Relaxed structures: Cd4HgS3Te2

One point defect at a time was put into Cd4HgS3Te2: Cd vacancy (next to 3 S and 1 Te); Hg-on-Cd antisite (next to 3 S and 1 Te); Te vacancy (site 1 of 2). The perfect cell has 30 atoms. Its lattice was held, and the atoms relaxed.

Cd4HgS3Te2 (started in Cm), relaxed in PBEsol0:
{"group": "R3m", "cell": {"a": 4.296, "c": 52.738}, "sites": [["Cd", "3a", 0, 0, 0.2082], ["Cd", "3a", 0, 0, 0.3922], ["Cd", "3a", 0, 0, 0.6022], ["Cd", "3a", 0, 0, 0.8004], ["Hg", "3a", 0, 0, 0.9973], ["S", "3a", 0, 0, 0.0454], ["S", "3a", 0, 0, 0.2557], ["S", "3a", 0, 0, 0.6501], ["Te", "3a", 0, 0, 0.4452], ["Te", "3a", 0, 0, 0.853]]}

A neutral Cd vacancy (next to 3 S and 1 Te) in Cd4HgS3Te2 (Cm), 30-atom cell, spin-polarized, relaxed in r2SCAN:
29
Lattice="0 7.5359 0 6.5263 -3.7679 0 -2.1756 -1.2561 -17.8145" pbc="T T T"
Hg 2.176 -1.119 -17.784
Hg 0.119 2.444 -17.784
Hg 4.239 2.447 -17.798
S 2.165 -1.319 -15.303
S -0.06 2.534 -15.303
S 4.413 2.548 -15.313
Cd 4.338 -2.51 -14.846
Cd -0.005 5.012 -14.846
Te 2.181 1.259 -12.214
Te 4.351 -2.512 -11.845
Te 0 5.024 -11.845
Cd 0.128 0.074 -10.742
Cd 4.225 0.071 -10.736
Cd 2.173 3.623 -10.736
Te 0.014 0.008 -7.906
Te 4.344 0.004 -7.903
Te 2.176 3.76 -7.903
Cd 2.176 -1.258 -6.655
Cd -0.002 2.514 -6.655
Cd 4.357 2.516 -6.665
S 2.175 -1.259 -4.151
S -0.003 2.513 -4.151
S 4.354 2.514 -4.159
Cd 4.35 -2.517 -3.363
Cd 2.18 1.259 -3.371
Cd -0.005 5.026 -3.363
S 4.349 -2.492 -0.85
S 2.158 1.246 -0.857
S 0.017 5.012 -0.85

A neutral Cd vacancy (next to 3 S and 1 Te) in Cd4HgS3Te2 (Cm), 30-atom cell, spin-polarized, relaxed in PBEsol:
29
Lattice="-0.0003 7.4579 0.0004 6.4586 -3.7293 0.0004 -2.1545 -1.2439 -17.6602" pbc="T T T"
Hg 2.148 -1.178 -17.627
Hg 0.054 2.45 -17.627
Hg 4.248 2.452 -17.631
S 4.34 2.506 -15.151
S 2.147 -1.282 -15.148
S -0.037 2.5 -15.148
Cd 4.299 -2.487 -14.694
Cd -0.004 4.966 -14.694
Te 2.156 1.245 -12.183
Te 4.306 -2.487 -11.744
Te -0.001 4.972 -11.744
Cd 0.147 0.085 -10.666
Cd 4.16 0.082 -10.663
Cd 2.151 3.562 -10.663
Te 0.015 0.009 -7.854
Te 4.295 0.006 -7.852
Te 2.153 3.716 -7.852
Cd 2.153 -1.249 -6.602
Cd -0.005 2.489 -6.602
Cd 4.312 2.49 -6.607
S 2.152 -1.247 -4.115
S -0.004 2.488 -4.115
S 4.309 2.488 -4.12
Cd 4.305 -2.49 -3.326
Cd 2.155 1.244 -3.336
Cd -0.004 4.973 -3.326
S 4.304 -2.476 -0.827
S 2.143 1.237 -0.835
S 0.008 4.966 -0.827

A neutral Cd vacancy (next to 3 S and 1 Te) in Cd4HgS3Te2 (Cm), 30-atom cell, spin-polarized, relaxed in r2SCAN+D4:
29
Lattice="0 7.5071 0 6.5013 -3.7536 0 -2.1671 -1.2512 -17.7249" pbc="T T T"
Hg 2.168 -1.115 -17.684
Hg 0.119 2.435 -17.684
Hg 4.226 2.44 -17.695
S 2.16 -1.292 -15.204
S -0.039 2.517 -15.204
S 4.372 2.524 -15.211
Cd 4.326 -2.503 -14.763
Cd -0.005 4.998 -14.763
Te 2.17 1.253 -12.225
Te 4.334 -2.502 -11.785
Te 0 5.005 -11.785
Cd 0.146 0.085 -10.703
Cd 4.189 0.083 -10.7
Cd 2.166 3.586 -10.7
Te 0.014 0.008 -7.879
Te 4.324 0.006 -7.877
Te 2.168 3.741 -7.877
Cd 2.167 -1.256 -6.627
Cd -0.004 2.505 -6.627
Cd 4.341 2.506 -6.632
S 2.166 -1.255 -4.129
S -0.004 2.504 -4.129
S 4.338 2.504 -4.132
Cd 2.17 1.253 -3.352
Cd 4.333 -2.506 -3.341
Cd -0.004 5.006 -3.341
S 4.334 -2.475 -0.834
S 2.146 1.239 -0.842
S 0.024 4.991 -0.834

A neutral Hg-on-Cd antisite (next to 3 S and 1 Te) in Cd4HgS3Te2 (Cm), 30-atom cell, relaxed in r2SCAN:
30
Lattice="0 7.5359 0 6.5263 -3.7679 0 -2.1756 -1.2561 -17.8145" pbc="T T T"
S 2.177 -1.266 -15.394
S -0.008 2.518 -15.394
S 4.361 2.518 -15.394
Cd 4.352 -2.511 -14.709
Cd 0.001 5.025 -14.709
Hg 2.176 1.256 -14.615
Te 4.352 -2.511 -11.853
Te 0.001 5.025 -11.853
Te 2.177 1.257 -11.787
Cd -0.02 -0.012 -10.657
Cd 4.374 -0.012 -10.657
Cd 2.177 3.794 -10.657
Te -0.002 -0.001 -7.852
Te 4.351 -0.001 -7.852
Te 2.175 3.769 -7.852
Cd 2.175 -1.256 -6.671
Cd 0 2.512 -6.671
Cd 4.35 2.512 -6.67
S 2.174 -1.256 -4.144
S -0.001 2.511 -4.144
S 4.349 2.511 -4.143
Cd 4.35 -2.512 -3.433
Cd 2.174 1.255 -3.432
Cd -0.001 5.023 -3.433
S 4.35 -2.506 -0.889
S 2.169 1.252 -0.888
S 0.005 5.021 -0.889
Hg -0.018 -0.01 -0.164
Hg 4.35 0.019 -0.165
Hg 2.191 3.758 -0.165

A neutral Hg-on-Cd antisite (next to 3 S and 1 Te) in Cd4HgS3Te2 (Cm), 30-atom cell, relaxed in PBEsol:
30
Lattice="-0.0003 7.4579 0.0004 6.4586 -3.7293 0.0004 -2.1545 -1.2439 -17.6602" pbc="T T T"
S 2.153 -1.25 -15.26
S -0.006 2.49 -15.26
S 4.312 2.49 -15.26
Cd 4.306 -2.486 -14.574
Cd 0 4.972 -14.574
Hg 2.153 1.243 -14.492
Te 4.307 -2.486 -11.751
Te 0.001 4.973 -11.751
Te 2.155 1.244 -11.689
Cd -0.018 -0.01 -10.56
Cd 4.326 -0.011 -10.56
Cd 2.154 3.752 -10.56
Te -0.003 -0.002 -7.787
Te 4.305 -0.002 -7.787
Te 2.151 3.729 -7.787
Cd 2.151 -1.244 -6.61
Cd -0.002 2.484 -6.61
Cd 4.303 2.484 -6.611
S 2.15 -1.244 -4.108
S -0.002 2.484 -4.108
S 4.303 2.484 -4.108
Cd 4.303 -2.488 -3.406
Cd 2.15 1.242 -3.405
Cd -0.003 4.971 -3.406
S 4.305 -2.484 -0.882
S 2.149 1.241 -0.881
S 0.001 4.97 -0.882
Hg -0.01 -0.006 -0.162
Hg 4.305 0.009 -0.162
Hg 2.16 3.723 -0.162

A neutral Hg-on-Cd antisite (next to 3 S and 1 Te) in Cd4HgS3Te2 (Cm), 30-atom cell, relaxed in r2SCAN+D4:
30
Lattice="0 7.5071 0 6.5013 -3.7536 0 -2.1671 -1.2512 -17.7249" pbc="T T T"
S 2.168 -1.26 -15.316
S -0.007 2.508 -15.316
S 4.344 2.508 -15.316
Cd 4.335 -2.502 -14.642
Cd 0.001 5.005 -14.642
Hg 2.168 1.252 -14.547
Te 4.336 -2.502 -11.799
Te 0.001 5.006 -11.799
Te 2.169 1.252 -11.73
Cd -0.021 -0.012 -10.603
Cd 4.358 -0.012 -10.603
Cd 2.168 3.78 -10.603
Te -0.002 -0.001 -7.811
Te 4.335 0 -7.812
Te 2.167 3.754 -7.812
Cd 2.167 -1.251 -6.633
Cd 0 2.502 -6.633
Cd 4.333 2.502 -6.632
S 2.166 -1.251 -4.116
S -0.001 2.501 -4.116
S 4.333 2.501 -4.114
Cd 4.333 -2.503 -3.417
Cd 2.166 1.25 -3.415
Cd -0.001 5.004 -3.417
S 4.334 -2.496 -0.881
S 2.16 1.247 -0.88
S 0.005 5.001 -0.881
Hg -0.018 -0.011 -0.168
Hg 4.334 0.019 -0.169
Hg 2.184 3.743 -0.169

A neutral Hg-on-Cd antisite (next to 3 S and 1 Te) in Cd4HgS3Te2 (Cm), 30-atom cell, relaxed in PBEsol0:
30
Lattice="0 7.4416 0 6.4446 -3.7208 0 -2.1482 -1.2403 -17.5792" pbc="T T T"
S 2.148 -1.241 -15.19
S -0.001 2.481 -15.19
S 4.297 2.481 -15.189
Cd 4.297 -2.48 -14.493
Cd 0 4.961 -14.493
Hg 2.149 1.24 -14.4
Te 4.297 -2.48 -11.694
Te 0.001 4.961 -11.694
Te 2.148 1.24 -11.634
Cd -0.02 -0.012 -10.521
Cd 4.317 -0.011 -10.521
Cd 2.149 3.745 -10.521
Te -0.001 -0.001 -7.754
Te 4.296 0 -7.754
Te 2.148 3.721 -7.754
Cd 2.148 -1.241 -6.6
Cd -0.001 2.481 -6.6
Cd 4.297 2.481 -6.598
S 2.148 -1.24 -4.095
S 0 2.48 -4.095
S 4.296 2.48 -4.094
Cd 4.296 -2.48 -3.397
Cd 2.148 1.24 -3.396
Cd 0 4.961 -3.397
S 4.296 -2.475 -0.875
S 2.144 1.238 -0.875
S 0.005 4.958 -0.875
Hg -0.013 -0.008 -0.145
Hg 4.297 0.016 -0.145
Hg 2.162 3.713 -0.145

A neutral Hg-on-Cd antisite (next to 3 S and 1 Te) in Cd4HgS3Te2 (Cm), 30-atom cell, relaxed in HSE06:
30
Lattice="0 7.5413 0 6.531 -3.7706 0 -2.177 -1.2569 -17.8221" pbc="T T T"
S 2.177 -1.26 -15.398
S -0.003 2.515 -15.398
S 4.357 2.515 -15.398
Cd 4.354 -2.514 -14.686
Cd 0 5.028 -14.686
Hg 2.177 1.257 -14.579
Te 4.354 -2.513 -11.851
Te 0 5.028 -11.851
Te 2.177 1.257 -11.785
Cd -0.023 -0.014 -10.668
Cd 4.378 -0.013 -10.668
Cd 2.178 3.798 -10.668
Te -0.001 0 -7.862
Te 4.354 0 -7.862
Te 2.177 3.77 -7.862
Cd 2.177 -1.258 -6.699
Cd -0.001 2.514 -6.699
Cd 4.355 2.514 -6.698
S 2.177 -1.257 -4.163
S 0 2.513 -4.163
S 4.353 2.513 -4.161
Cd 4.354 -2.514 -3.443
Cd 2.176 1.257 -3.443
Cd 0 5.027 -3.443
S 4.354 -2.508 -0.893
S 2.172 1.254 -0.892
S 0.005 5.025 -0.893
Hg 4.354 0.021 -0.138
Hg 2.195 3.761 -0.138
Hg 6.513 3.76 -0.138

A neutral Te vacancy (site 1 of 2) in Cd4HgS3Te2 (Cm), 30-atom cell, relaxed in r2SCAN:
29
Lattice="0 7.5359 0 6.5263 -3.7679 0 -2.1756 -1.2561 -17.8145" pbc="T T T"
S 2.175 -1.266 -15.294
S -0.009 2.516 -15.294
S 4.36 2.517 -15.296
Cd 2.176 1.256 -15.091
Cd 4.35 -2.513 -14.416
Cd -0.001 5.024 -14.416
Te 4.351 -2.513 -11.603
Te -0.001 5.024 -11.603
Cd 0.596 0.344 -10.824
Cd 3.755 0.343 -10.824
Cd 2.175 3.08 -10.824
Te -0.001 0 -7.948
Te 4.354 -0.004 -7.948
Te 2.174 3.772 -7.948
Cd 2.176 -1.223 -6.73
Cd 0.028 2.496 -6.73
Cd 4.323 2.496 -6.74
S 2.175 -1.261 -4.161
S -0.005 2.514 -4.161
S 4.353 2.513 -4.172
Cd 4.35 -2.516 -3.444
Cd 2.177 1.257 -3.449
Cd -0.004 5.025 -3.444
S 4.351 -2.545 -0.855
S 2.206 1.274 -0.859
S -0.029 5.041 -0.855
Hg 4.351 -0.076 -0.121
Hg 0.068 0.039 -0.124
Hg 2.11 3.807 -0.121

A neutral Te vacancy (site 1 of 2) in Cd4HgS3Te2 (Cm), 30-atom cell, relaxed in PBEsol:
29
Lattice="-0.0003 7.4579 0.0004 6.4586 -3.7293 0.0004 -2.1545 -1.2439 -17.6602" pbc="T T T"
S 2.15 -1.259 -15.156
S -0.015 2.492 -15.156
S 4.317 2.492 -15.158
Cd 2.151 1.242 -14.927
Cd 4.303 -2.488 -14.278
Cd -0.003 4.971 -14.278
Te 4.306 -2.487 -11.484
Te -0.001 4.972 -11.484
Cd 0.599 0.346 -10.735
Cd 3.708 0.344 -10.733
Cd 2.152 3.039 -10.733
Te -0.008 -0.004 -7.9
Te 4.314 -0.007 -7.899
Te 2.151 3.74 -7.899
Cd 2.152 -1.202 -6.677
Cd 0.035 2.464 -6.677
Cd 4.269 2.465 -6.684
S 2.152 -1.249 -4.136
S -0.005 2.488 -4.136
S 4.307 2.487 -4.144
Cd 4.304 -2.49 -3.417
Cd 2.152 1.243 -3.421
Cd -0.004 4.972 -3.417
S 4.306 -2.509 -0.85
S 2.175 1.256 -0.854
S -0.02 4.984 -0.85
Hg 4.307 -0.054 -0.11
Hg 0.049 0.028 -0.114
Hg 2.107 3.757 -0.11

A neutral Te vacancy (site 1 of 2) in Cd4HgS3Te2 (Cm), 30-atom cell, relaxed in r2SCAN+D4:
29
Lattice="0 7.5071 0 6.5013 -3.7536 0 -2.1671 -1.2512 -17.7249" pbc="T T T"
S 2.166 -1.262 -15.208
S -0.01 2.507 -15.208
S 4.344 2.508 -15.21
Cd 2.167 1.251 -14.987
Cd 4.334 -2.503 -14.342
Cd -0.001 5.005 -14.342
Te 4.334 -2.503 -11.538
Te -0.001 5.005 -11.538
Cd 0.601 0.347 -10.786
Cd 3.734 0.345 -10.785
Cd 2.166 3.061 -10.785
Te -0.002 -0.001 -7.921
Te 4.338 -0.004 -7.921
Te 2.165 3.759 -7.921
Cd 2.167 -1.217 -6.7
Cd 0.03 2.486 -6.7
Cd 4.305 2.486 -6.709
S 4.337 2.504 -4.15
S 2.166 -1.257 -4.139
S -0.005 2.504 -4.139
Cd 4.333 -2.506 -3.427
Cd 2.169 1.252 -3.433
Cd -0.004 5.006 -3.427
S 2.197 1.269 -0.851
S 4.335 -2.534 -0.846
S -0.028 5.021 -0.846
Hg 4.335 -0.071 -0.117
Hg 0.065 0.037 -0.121
Hg 2.106 3.79 -0.117

A neutral Te vacancy (site 1 of 2) in Cd4HgS3Te2 (Cm), 30-atom cell, relaxed in PBEsol0:
29
Lattice="0 7.4416 0 6.4446 -3.7208 0 -2.1482 -1.2403 -17.5792" pbc="T T T"
S 2.148 -1.252 -15.098
S -0.01 2.486 -15.098
S 4.307 2.486 -15.098
Cd 2.148 1.24 -14.857
Cd 4.296 -2.48 -14.215
Cd 0 4.961 -14.215
Te 4.296 -2.481 -11.444
Te -0.001 4.961 -11.444
Cd 0.576 0.333 -10.661
Cd 3.719 0.333 -10.662
Cd 2.147 3.054 -10.662
Te -0.004 -0.002 -7.849
Te 4.302 -0.004 -7.85
Te 2.147 3.728 -7.85
Cd 2.149 -1.207 -6.664
Cd 0.029 2.464 -6.664
Cd 4.267 2.464 -6.67
S 2.148 -1.244 -4.114
S -0.003 2.483 -4.114
S 4.3 2.482 -4.121
Cd 4.297 -2.483 -3.415
Cd 2.15 1.241 -3.419
Cd -0.002 4.962 -3.415
S 4.296 -2.505 -0.843
S 2.17 1.253 -0.846
S -0.022 4.974 -0.843
Hg 4.296 -0.062 -0.107
Hg 0.055 0.032 -0.107
Hg 2.094 3.752 -0.107

A neutral Te vacancy (site 1 of 2) in Cd4HgS3Te2 (Cm), 30-atom cell, relaxed in HSE06:
29
Lattice="0 7.5413 0 6.531 -3.7706 0 -2.177 -1.2569 -17.8221" pbc="T T T"
S 2.177 -1.263 -15.315
S -0.005 2.517 -15.315
S 4.36 2.517 -15.314
Cd 2.177 1.257 -15.083
Cd 4.354 -2.514 -14.415
Cd 0 5.028 -14.415
Te 4.353 -2.514 -11.616
Te -0.001 5.027 -11.616
Cd 0.57 0.329 -10.795
Cd 3.783 0.329 -10.795
Cd 2.176 3.111 -10.795
Te -0.003 -0.002 -7.942
Te 4.358 -0.003 -7.943
Te 2.176 3.775 -7.943
Cd 2.177 -1.224 -6.755
Cd 0.028 2.498 -6.755
Cd 4.326 2.497 -6.759
S 2.177 -1.26 -4.172
S -0.003 2.516 -4.172
S 4.357 2.516 -4.178
Cd 4.354 -2.516 -3.461
Cd 2.179 1.258 -3.464
Cd -0.001 5.029 -3.461
S 4.354 -2.541 -0.859
S 2.201 1.271 -0.862
S -0.024 5.041 -0.859
Hg 4.354 -0.077 -0.11
Hg 0.067 0.039 -0.11
Hg 2.111 3.809 -0.11
